MoRu7 (Fmm2)

The starting structure is that of Ru (P6_3/mmc), with 1/8 of the Ru replaced by Mo in one ordered arrangement.

The geometry is from r2SCAN (our DFT code, 500 eV cutoff) under symmetry constraints. Values from PBEsol (our DFT code) follow a separate relaxation.

Computing times, on virtual CPUs of a shared AMD EPYC server
Method | k-points | One run
r2SCAN (our DFT code) | 9×9×9 | 2.7 min on 1 CPU
PBEsol (our DFT code) | 9×9×9 | 91 s on 1 CPU
TM (VASP) | 9×9×9 | not given
r2SCAN+D3(BJ) (our DFT code) | 9×9×9 | 97 s on 1 CPU
HSE06 (our DFT code) | 7×7×7 | 84 s on 6 CPUs
One run is the wall time to compute the 8-atom cell from scratch, at fixed geometry with those k-points, plus any analysis of its bands, orbitals and charges, which differs between methods.

The resistivity is only the part that phonons cause in a perfect, ordered crystal, by the Boltzmann equation with harmonic phonons and no thermal expansion. In tests, half of 74 compounds measured 1.1 to 2 times r2SCAN's value, or 1.2 to 2.1 times PBEsol's, in part from their defects. A quarter measured more, carbides often several times as much, and a few about a third less than was computed. The mean over directions is the inverse of the mean conductivity, and is near a polycrystal's value.

The crystal is orthorhombic (Fmm2). Its primitive cell in extended XYZ format, in Å:
8
Lattice="0 4.2916 4.7038 2.7195 0 4.7038 2.7195 4.2916 0" pbc="T T T"
Mo 2.719 4.292 4.3
Ru 4.084 4.292 6.681
Ru 2.719 2.134 2.737
Ru 1.355 4.292 6.681
Ru 2.719 6.449 2.737
Ru 1.36 2.146 0.394
Ru 2.719 4.292 9.001
Ru 4.079 6.437 5.098

Property | Method and value
Formation energy (eV/atom) | r2SCAN gives −0.037, PBEsol gives −0.040
Volume per atom (Å³) | r2SCAN gives 13.72, PBEsol gives 13.54
Resistivity from phonons at 300 K (mean over directions), in μΩ cm | r2SCAN gives 12.2, PBEsol gives 11.3
Bulk modulus (GPa) | PBEsol gives 338

It has no band gap in r2SCAN, and the states at the Fermi level are mainly Ru d. It has none in HSE06 either. The machine-learned potential PET-MAD-S 1.6 disagrees on the bulk modulus, giving 249 GPa. The tight-binding model GFN1-xTB disagrees on the volume per atom, giving 14.71 Å³.

At 0 K, r2SCAN finds no imaginary vibration in a supercell of 64 atoms.